Relaxed structures: CaWO4

In CaWO4, every Ca atom was replaced by Mg, Zn or Pb. Each began in the structure of CaWO4, and the atoms and the lattice relaxed within its symmetry.

CaWO4 (I41/a), relaxed in PBEsol (VASP):
{"group": "I4_1/a", "origin": 2, "cell": {"a": 5.234, "c": 11.251}, "sites": [["Ca", "4a", 0, 0.25, 0.125], ["O", "16f", 0.1573, 0.4916, 0.7125], ["W", "4b", 0, 0.25, 0.625]]}

CaWO4 (I41/a), relaxed in WC (Quantum ESPRESSO):
{"group": "I4_1/a", "origin": 2, "cell": {"a": 5.229, "c": 11.238}, "sites": [["Ca", "4a", 0, 0.25, 0.125], ["O", "16f", 0.1579, 0.4919, 0.7126], ["W", "4b", 0, 0.25, 0.625]]}

MgWO4 (I41/a), unstable to distortion according to a learned potential, relaxed in PBEsol (VASP):
{"group": "I4_1/a", "origin": 2, "cell": {"a": 4.951, "c": 10.582}, "sites": [["Mg", "4a", 0, 0.25, 0.125], ["O", "16f", 0.1816, 0.0024, 0.2846], ["W", "4b", 0, 0.25, 0.625]]}

MgWO4 (I41/a), unstable to distortion according to a learned potential, relaxed in WC (Quantum ESPRESSO):
{"group": "I4_1/a", "origin": 2, "cell": {"a": 4.96, "c": 10.606}, "sites": [["Mg", "4a", 0, 0.25, 0.125], ["O", "16f", 0.1806, 0.0023, 0.2847], ["W", "4b", 0, 0.25, 0.625]]}

ZnWO4 (I41/a), unstable to distortion according to a learned potential, relaxed in PBEsol (VASP):
{"group": "I4_1/a", "origin": 2, "cell": {"a": 4.836, "c": 11.154}, "sites": [["O", "16f", 0.2263, 0.4909, 0.7037], ["W", "4b", 0, 0.25, 0.625], ["Zn", "4a", 0, 0.25, 0.125]]}

PbWO4 (I41/a), relaxed in PBEsol (VASP):
{"group": "I4_1/a", "origin": 2, "cell": {"a": 5.465, "c": 11.908}, "sites": [["O", "16f", 0.1462, 0.4822, 0.2087], ["Pb", "4b", 0, 0.25, 0.625], ["W", "4a", 0, 0.25, 0.125]]}

PbWO4 (I41/a), held on the lattice of CaWO4, relaxed in PBEsol (VASP):
{"group": "I4_1/a", "origin": 2, "cell": {"a": 5.234, "c": 11.25}, "sites": [["O", "16f", 0.1679, 0.4789, 0.2142], ["Pb", "4b", 0, 0.25, 0.625], ["W", "4a", 0, 0.25, 0.125]]}

PbWO4 (I41/a), held on the lattice of CaWO4, relaxed in HSE06 (VASP):
{"group": "I4_1/a", "origin": 2, "cell": {"a": 5.273, "c": 11.414}, "sites": [["O", "16f", 0.1598, 0.4797, 0.2119], ["Pb", "4b", 0, 0.25, 0.625], ["W", "4a", 0, 0.25, 0.125]]}
